Relaxed structures: HfZrS2Se2

In a sheet of HfZrS2Se2, a fraction x of the Se atoms was replaced by Te. Every composition used one cell of 12 atoms with 4 of these sites, and the atoms and the in-plane lattice relaxed.

A sheet of HfZrS2Se2, relaxed in PBEsol (GPAW):
12
Lattice="6.3476 3.663 0 -6.3476 3.663 0 0 0 16.2537" pbc="T T F"
Se -4.241 3.663 6.508
Se 2.107 3.663 6.508
S -1.051 1.832 6.716
S -1.051 5.495 6.716
Hf 0 0 8.127
Zr -3.174 1.832 8.127
Zr 3.174 1.832 8.127
Hf 0 3.663 8.127
S 1.051 1.832 9.537
S 1.051 5.495 9.537
Se -2.107 3.663 9.746
Se 4.241 3.663 9.746

A sheet of Hf2Zr2S4TeSe3, relaxed in PBEsol (GPAW):
12
Lattice="6.3801 3.6742 0 -6.3801 3.6742 0 0 0 16.2997" pbc="T T F"
Se -4.253 3.674 6.517
Se 2.114 3.674 6.506
S -1.062 1.851 6.733
S -1.062 5.497 6.733
Zr 3.18 1.854 8.111
Hf -6.379 3.674 8.131
Hf 0.021 3.674 8.121
Zr 3.18 5.495 8.111
S 1.054 1.828 9.528
S 1.054 5.52 9.528
Se 4.273 3.674 9.74
Te -2.121 3.674 10.042

A sheet of HfZrS2TeSe, relaxed in PBEsol (GPAW):
12
Lattice="6.4112 3.6805 0 -6.4112 3.6805 0 0 0 16.3356" pbc="T T F"
Te 2.126 3.681 6.249
Se -4.286 3.681 6.562
S -1.067 1.844 6.781
S -1.067 5.517 6.781
Hf 0 0 8.168
Zr -3.206 1.84 8.168
Zr 3.206 1.84 8.168
Hf 0 3.681 8.168
S 1.067 1.844 9.555
S 1.067 5.517 9.555
Se 4.286 3.681 9.773
Te -2.126 3.681 10.087

A sheet of Hf2Zr2S4Te3Se, relaxed in PBEsol (GPAW):
12
Lattice="6.4659 3.6514 0 -6.4659 3.6514 0 0 0 16.3714" pbc="T T F"
Te -4.331 3.651 6.242
Se 2.13 3.651 6.534
S -1.091 1.834 6.792
S -1.091 5.469 6.792
Zr 3.218 1.846 8.14
Zr 3.218 5.457 8.14
Hf -6.458 3.651 8.167
Hf 0.026 3.651 8.153
S 1.087 1.814 9.548
S 1.087 5.489 9.548
Te -2.131 3.651 10.079
Te 4.334 3.651 10.095

A sheet of HfZrS2Te2, relaxed in PBEsol (GPAW):
12
Lattice="6.52 3.6245 0 -6.52 3.6245 0 0 0 16.4073" pbc="T T F"
Te -4.377 3.625 6.269
Te 2.143 3.625 6.269
S -1.109 1.812 6.833
S -1.109 5.437 6.833
Hf 0 0 8.204
Zr -3.26 1.812 8.204
Zr 3.26 1.812 8.204
Hf 0 3.625 8.204
S 1.109 1.812 9.574
S 1.109 5.437 9.574
Te -2.143 3.625 10.138
Te 4.377 3.625 10.138
